Tetragonal Mo2PtRh from first principles

Mo2PtRh was built from Mo2IrRh (P4/mmm) by replacing Ir by Pt.

We optimised the atoms and lattice with plane-wave r2SCAN in our DFT code, keeping the symmetry. For comparison we relaxed it with PBEsol (our DFT code).

Computing times, on virtual CPUs of a shared AMD EPYC server
Method | k-points | One run
r2SCAN (our DFT code) | 10×10×9 | 24 s on 1 CPU
PBEsol (our DFT code) | 10×10×9 | 15 s on 1 CPU
MS2 (GPAW) | 10×10×9 | not given
HSE06 (our DFT code) | 8×8×7 | 42 s on 2 CPUs
One run is the wall time to compute the 4-atom cell from scratch, at fixed geometry with those k-points, plus any analysis of its bands, orbitals and charges, which differs between methods.

The plasma energy is the unscreened one, from the bands' slopes on the Fermi surface, which was sampled on a fine grid of its own, and not on the k-mesh. It is not the plasmon's energy, which is shifted by transitions between bands. Among metals that have been measured, Drude fits to optical data mostly come within 10% of such values for simple and noble metals. They are up to about 40% lower for transition metals and their compounds, and lower still for strongly correlated ones. The mean over directions is a root mean square. Spin-orbit coupling can matter with Pt: in tests on metals with 5d elements, it lowered the plasma energy by 5% typically and 17% at most. The resistivity is only the part that phonons cause in a perfect, ordered crystal, by the Boltzmann equation with harmonic phonons and no thermal expansion. In tests, half of 74 compounds measured 1.1 to 2 times r2SCAN's value, or 1.2 to 2.1 times PBEsol's, in part from their defects. A quarter measured more, carbides often several times as much, and a few about a third less than was computed. Spin-orbit coupling is left out, and can matter with Pt: in tests with Ta, W, Re, Ir and Pt, leaving it out put the resistivity 4 to 36% low. The mean over directions is the inverse of the mean conductivity, and is near a polycrystal's value.

The crystal is tetragonal (P4/mmm). Its primitive cell in fractional coordinates:
a, b, c = 3.835, 3.835, 4.027 Å; α, β, γ = 90°, 90°, 90°
Mo 0 0.5 0.5
Mo 0.5 0 0.5
Rh 0 0 0
Pt 0.5 0.5 0

Formation energy (eV/atom): r2SCAN gives −0.261, PBEsol gives −0.275
Volume per atom (Å³): r2SCAN gives 14.80, PBEsol gives 14.56
Resistivity from phonons at 300 K (mean over directions), in μΩ cm: PBEsol gives 13.9
Drude plasma energy (mean over directions), in eV: r2SCAN gives 6.62, PBEsol gives 6.60

It has no band gap in r2SCAN, and the states at the Fermi level are mainly Mo d. It has none in HSE06 either.

At 0 K, r2SCAN finds an imaginary vibration in a supercell of 384 atoms, which may only come from too few k-points, though PBEsol finds no imaginary vibration in a supercell of 256 atoms.